Computed properties of CaHgZnSi2 (I-4m2)

CaHgZnSi2 was built from CaAgZnSi2 (I-4m2) by replacing Ag by Hg.

How was it computed?
Our DFT code relaxed the cell in r2SCAN, with our DFT code's soft PAW datasets, plane waves to 500 eV, Gaussian smearing of 0.1 eV. That geometry also served for RPA@r2SCAN (VASP). A copy was also relaxed with PBEsol (our DFT code) and the machine-learned potential MACE-MPA-0.

Computing times, on virtual CPUs of a shared AMD EPYC server
Method | k-points | One run
r2SCAN (our DFT code) | 9×9×9 | 62 s on 1 CPU
r2SCAN (GPAW) | 9×9×9 | not given
PBEsol (our DFT code) | 9×9×9 | 57 s on 1 CPU
SCAN (VASP) | 9×9×9 | not given
mBEEF (VASP) | 9×9×9 | not given
HSE06 (our DFT code) | 7×7×7 | 86 s on 4 CPUs
HISS (our DFT code) | 7×7×7 | 78 s on 4 CPUs
RPA@r2SCAN (VASP) | n/a | not given
MACE-MPA-0 | n/a | under 1 s on 1 CPU
One run is the wall time to compute the 5-atom cell from scratch, at fixed geometry with those k-points, plus any analysis of its bands, orbitals and charges, which differs between methods. The RPA's time for a cell covers about twenty starts of its program, on the primitive cell and several k-meshes, which count as one run.

The RPA's numerical error is about 5 meV per atom in a crystal with a clear gap and 15 in one without, or at times three times that, so it doesn't resolve smaller differences. The density of states is a broadened average over interpolated bands, and can be 20% or more from the value at the Fermi level itself.

What does the calculation predict?
Method | Formation energy (eV/atom) | Volume per atom (Å³) | Density of states at E_F (states/eV per atom) | Highest phonon at Γ (cm⁻¹)
r2SCAN | −0.191 | 19.82 | 0.16 | n/a
PBEsol | −0.229 | 19.40 | 0.18 | 464
RPA@r2SCAN | −0.119 | n/a | n/a | n/a
MACE-MPA-0 | −0.150 | 20.26 | n/a | 387

It has no band gap in r2SCAN. It has none in HSE06 or HISS either.

What is known of its stability?
At 0 K, r2SCAN finds a vibration that is very soft or unstable.

Where are the atoms?
The crystal is tetragonal (I-4m2). Its primitive cell in POSCAR format:
CaHgZnSi2
1.0
0 -4.3916 0
-4.3916 0 0
2.1958 -2.1958 -5.139
Si Ca Zn Hg
2 1 1 1
Direct
0.3875 0.6125 0.2249
0.6125 0.3875 0.7751
0 0 0
0.75 0.75 0.5
0.25 0.25 0.5